Relaxed structures: AgAuF4

One point defect at a time was put into AgAuF4: F vacancy; Ag vacancy; Ag-on-Au antisite. The perfect cell has 24 atoms. Its lattice was held, and the atoms relaxed.

AgAuF4 (I4/mcm), relaxed in r2SCAN (VASP):
{"group": "I4/mcm", "cell": {"a": 5.702, "c": 10.772}, "sites": [["Ag", "4a", 0, 0, 0.25], ["Au", "4d", 0, 0.5, 0], ["F", "16l", 0.1727, 0.3273, 0.1282]]}

A neutral F vacancy in AgAuF4 (I4/mcm), 24-atom cell, spin-polarized, relaxed in r2SCAN (VASP):
23
Lattice="-2.8512 2.8512 5.3862 2.8512 -2.8512 5.3862 5.7025 5.7025 0" pbc="T T T"
F 4.695 3.814 1.342
F 0.947 1.844 1.421
Ag 0.059 -0.054 2.645
Ag 2.877 2.802 2.699
F 1.038 3.889 3.907
F 1.821 0.943 4.03
F 3.912 4.794 3.969
F 4.727 1.876 4.088
F 6.691 3.84 4.069
Au 0.013 2.865 5.281
Au 2.862 5.713 5.349
Au 2.818 -0.034 5.415
Au 5.711 2.859 5.462
F -1.048 1.803 6.605
F 3.814 4.695 6.728
F 1.844 0.947 6.807
F 4.72 1.869 6.823
F 6.694 3.843 6.861
F 1.032 3.883 6.886
Ag -0.054 0.059 8.031
Ag 2.802 2.877 8.085
F 0.943 1.821 9.416
F 4.794 3.912 9.355

A neutral F vacancy in AgAuF4 (I4/mcm), 24-atom cell, spin-polarized, relaxed in PBEsol (VASP):
23
Lattice="-2.8467 2.8467 5.3523 2.8467 -2.8467 5.3523 5.6935 5.6935 0" pbc="T T T"
F 4.691 3.809 1.34
F 0.939 1.833 1.422
Ag 0.061 -0.061 2.621
Ag 2.87 2.782 2.676
F 1.038 3.884 3.86
F 3.913 4.796 3.934
F 1.81 0.938 4.004
F 6.678 3.831 4.034
F 4.72 1.873 4.062
Au 0.019 2.866 5.235
Au 2.864 5.711 5.312
Au 2.805 -0.041 5.385
Au 5.703 2.856 5.431
F -1.033 1.814 6.563
F 3.809 4.691 6.692
F 1.833 0.939 6.774
F 4.716 1.869 6.792
F 6.684 3.838 6.828
F 1.035 3.882 6.875
Ag -0.061 0.061 7.973
Ag 2.782 2.87 8.028
F 4.796 3.913 9.286
F 0.938 1.81 9.356

A neutral Ag vacancy in AgAuF4 (I4/mcm), 24-atom cell, spin-polarized, relaxed in r2SCAN (VASP):
{"group": "C222", "cell": {"a": 8.065, "b": 10.772, "c": 8.065}, "sites": [["Ag", "2b", 0, 0.5, 0], ["Ag", "2c", 0, 0.5, 0.5], ["Ag", "2d", 0, 0, 0.5], ["Au", "4k", 0.25, 0.25, 0.2701], ["Au", "4k", 0.25, 0.25, 0.7671], ["F", "8l", 0.0719, 0.1276, 0.2769], ["F", "8l", 0.0828, 0.3814, 0.2654], ["F", "8l", 0.2258, 0.3749, 0.9399], ["F", "8l", 0.238, 0.3772, 0.5936]]}

A neutral Ag vacancy in AgAuF4 (I4/mcm), 24-atom cell, spin-polarized, relaxed in PBEsol (VASP):
{"group": "C222", "cell": {"a": 8.052, "b": 10.705, "c": 8.052}, "sites": [["Ag", "2b", 0, 0.5, 0], ["Ag", "2c", 0, 0.5, 0.5], ["Ag", "2d", 0, 0, 0.5], ["Au", "4k", 0.25, 0.25, 0.2718], ["Au", "4k", 0.25, 0.25, 0.7668], ["F", "8l", 0.0714, 0.1277, 0.278], ["F", "8l", 0.0838, 0.3827, 0.2669], ["F", "8l", 0.2248, 0.3752, 0.9395], ["F", "8l", 0.2363, 0.3778, 0.5936]]}

A neutral Ag-on-Au antisite in AgAuF4 (I4/mcm), 24-atom cell, relaxed in r2SCAN (VASP):
{"group": "Cmmm", "cell": {"a": 8.065, "b": 10.772, "c": 8.065}, "sites": [["Ag", "2b", 0, 0.5, 0], ["Ag", "8m", 0.25, 0.25, 0.2472], ["Au", "2a", 0, 0, 0], ["Au", "2c", 0, 0.5, 0.5], ["Au", "2d", 0, 0, 0.5], ["F", "8n", 0, 0.1275, 0.3269], ["F", "8n", 0, 0.3687, 0.1738], ["F", "8p", 0.1757, 0.1258, 0], ["F", "8q", 0.1729, 0.372, 0.5]]}

A neutral Ag-on-Au antisite in AgAuF4 (I4/mcm), 24-atom cell, relaxed in PBEsol (VASP):
{"group": "Cmmm", "cell": {"a": 8.052, "b": 10.705, "c": 8.052}, "sites": [["Ag", "2b", 0, 0.5, 0], ["Ag", "8m", 0.25, 0.25, 0.2468], ["Au", "2a", 0, 0, 0], ["Au", "2c", 0, 0.5, 0.5], ["Au", "2d", 0, 0, 0.5], ["F", "8n", 0, 0.1282, 0.3271], ["F", "8n", 0, 0.3677, 0.1735], ["F", "8p", 0.1754, 0.1268, 0], ["F", "8q", 0.1727, 0.3712, 0.5]]}
